Relaxed structures: La2OS2

In La2OS2, one O atom in 6 was replaced by P, As or Se. All runs used one cell of 30 atoms, in which the atoms and the lattice relaxed.

P substituting for O in La2OS2 (Ibam), 1 in 6, relaxed in r2SCAN:
{"group": "C2", "cell": {"a": 8.719, "b": 11.714, "c": 14.001, "beta": 103.9}, "sites": [["La", "4c", 0.0659, 0.3596, 0.6512], ["La", "4c", 0.078, 0.6395, 0.1968], ["La", "4c", 0.1047, 0.1505, 0.1859], ["La", "4c", 0.1097, 0.8579, 0.6728], ["La", "4c", 0.2174, 0.1431, 0.4829], ["La", "4c", 0.224, 0.8637, 0.9715], ["O", "2b", 0, 0.2588, 0.5], ["O", "4c", 0.1636, 0.2561, 0.336], ["O", "4c", 0.169, 0.7481, 0.8252], ["P", "2a", 0, 0.6546, 0], ["S", "4c", 0.0247, 0.3976, 0.1423], ["S", "4c", 0.0301, 0.6038, 0.6279], ["S", "4c", 0.1191, 0.1027, 0.6781], ["S", "4c", 0.1237, 0.8996, 0.18], ["S", "4c", 0.19, 0.893, 0.4682], ["S", "4c", 0.2053, 0.1279, 0.9609]]}

P substituting for O in La2OS2 (Ibam), 1 in 6, relaxed in PBEsol:
{"group": "C2", "cell": {"a": 8.58, "b": 11.591, "c": 13.759, "beta": 103.95}, "sites": [["La", "4c", 0.0652, 0.3608, 0.6521], ["La", "4c", 0.0825, 0.6399, 0.1981], ["La", "4c", 0.1062, 0.1494, 0.1846], ["La", "4c", 0.1076, 0.8584, 0.6728], ["La", "4c", 0.2171, 0.142, 0.4829], ["La", "4c", 0.2231, 0.8644, 0.973], ["O", "2b", 0, 0.2597, 0.5], ["O", "4c", 0.1643, 0.2558, 0.3351], ["O", "4c", 0.1661, 0.7485, 0.8258], ["P", "2a", 0, 0.6536, 0], ["S", "4c", 0.0261, 0.3984, 0.1422], ["S", "4c", 0.0304, 0.6042, 0.6277], ["S", "4c", 0.1138, 0.1022, 0.6765], ["S", "4c", 0.1259, 0.8987, 0.1792], ["S", "4c", 0.1917, 0.8929, 0.4696], ["S", "4c", 0.2049, 0.1276, 0.961]]}

As substituting for O in La2OS2 (Ibam), 1 in 6, relaxed in r2SCAN:
{"group": "C2", "cell": {"a": 8.758, "b": 11.683, "c": 14.047, "beta": 103.58}, "sites": [["As", "2a", 0, 0.6507, 0], ["La", "4c", 0.065, 0.3596, 0.6509], ["La", "4c", 0.0811, 0.6413, 0.2007], ["La", "4c", 0.1072, 0.1501, 0.1865], ["La", "4c", 0.1094, 0.8579, 0.6721], ["La", "4c", 0.2168, 0.1434, 0.4827], ["La", "4c", 0.2261, 0.8645, 0.9709], ["O", "2b", 0, 0.2594, 0.5], ["O", "4c", 0.1647, 0.2559, 0.3366], ["O", "4c", 0.1676, 0.7484, 0.8245], ["S", "4c", 0.026, 0.3976, 0.1439], ["S", "4c", 0.0287, 0.6043, 0.6265], ["S", "4c", 0.1179, 0.103, 0.6774], ["S", "4c", 0.1271, 0.8988, 0.1825], ["S", "4c", 0.1893, 0.8927, 0.4678], ["S", "4c", 0.1969, 0.1274, 0.9609]]}

As substituting for O in La2OS2 (Ibam), 1 in 6, relaxed in PBEsol:
{"group": "C2", "cell": {"a": 8.62, "b": 11.565, "c": 13.805, "beta": 103.5}, "sites": [["As", "2a", 0, 0.6476, 0], ["La", "4c", 0.0641, 0.3608, 0.6518], ["La", "4c", 0.0863, 0.642, 0.202], ["La", "4c", 0.1073, 0.8585, 0.6722], ["La", "4c", 0.109, 0.1493, 0.1853], ["La", "4c", 0.2168, 0.1424, 0.4828], ["La", "4c", 0.2251, 0.8652, 0.9726], ["O", "2b", 0, 0.2601, 0.5], ["O", "4c", 0.1645, 0.7487, 0.8253], ["O", "4c", 0.1657, 0.2558, 0.3358], ["S", "4c", 0.0274, 0.3982, 0.144], ["S", "4c", 0.0289, 0.6047, 0.6264], ["S", "4c", 0.1124, 0.1026, 0.676], ["S", "4c", 0.1287, 0.8981, 0.1804], ["S", "4c", 0.1908, 0.8926, 0.4689], ["S", "4c", 0.1964, 0.1273, 0.9604]]}

Se substituting for O in La2OS2 (Ibam), 1 in 6, relaxed in r2SCAN:
{"group": "C2", "cell": {"a": 9.148, "b": 11.428, "c": 14.184, "beta": 103.87}, "sites": [["La", "4c", 0.0554, 0.3518, 0.6472], ["La", "4c", 0.0603, 0.6511, 0.178], ["La", "4c", 0.1044, 0.136, 0.1849], ["La", "4c", 0.1128, 0.8526, 0.6707], ["La", "4c", 0.222, 0.138, 0.4854], ["La", "4c", 0.2328, 0.3683, 0.0306], ["O", "2b", 0, 0.2444, 0.5], ["O", "4c", 0.1596, 0.2407, 0.3336], ["O", "4c", 0.1791, 0.7495, 0.8251], ["S", "4c", 0.01, 0.4002, 0.1457], ["S", "4c", 0.019, 0.6051, 0.6294], ["S", "4c", 0.144, 0.8935, 0.2322], ["S", "4c", 0.1477, 0.1024, 0.6917], ["S", "4c", 0.1814, 0.109, 0.9648], ["S", "4c", 0.1925, 0.8885, 0.4803], ["Se", "2a", 0, 0.7822, 0]]}

Se substituting for O in La2OS2 (Ibam), 1 in 6, relaxed in PBEsol:
{"group": "C2", "cell": {"a": 8.976, "b": 11.394, "c": 13.741, "beta": 102.36}, "sites": [["La", "4c", 0.0525, 0.3559, 0.6491], ["La", "4c", 0.0808, 0.6449, 0.1858], ["La", "4c", 0.1068, 0.8537, 0.6743], ["La", "4c", 0.1175, 0.1401, 0.1812], ["La", "4c", 0.2187, 0.1385, 0.4835], ["La", "4c", 0.2433, 0.3707, 0.0177], ["O", "2b", 0, 0.25, 0.5], ["O", "4c", 0.1672, 0.2464, 0.3337], ["O", "4c", 0.1675, 0.7514, 0.8262], ["S", "4c", 0.0164, 0.6057, 0.6278], ["S", "4c", 0.0255, 0.4003, 0.1436], ["S", "4c", 0.1296, 0.1019, 0.6848], ["S", "4c", 0.16, 0.8937, 0.2125], ["S", "4c", 0.1725, 0.1106, 0.9591], ["S", "4c", 0.1915, 0.8882, 0.4733], ["Se", "2a", 0, 0.7458, 0]]}
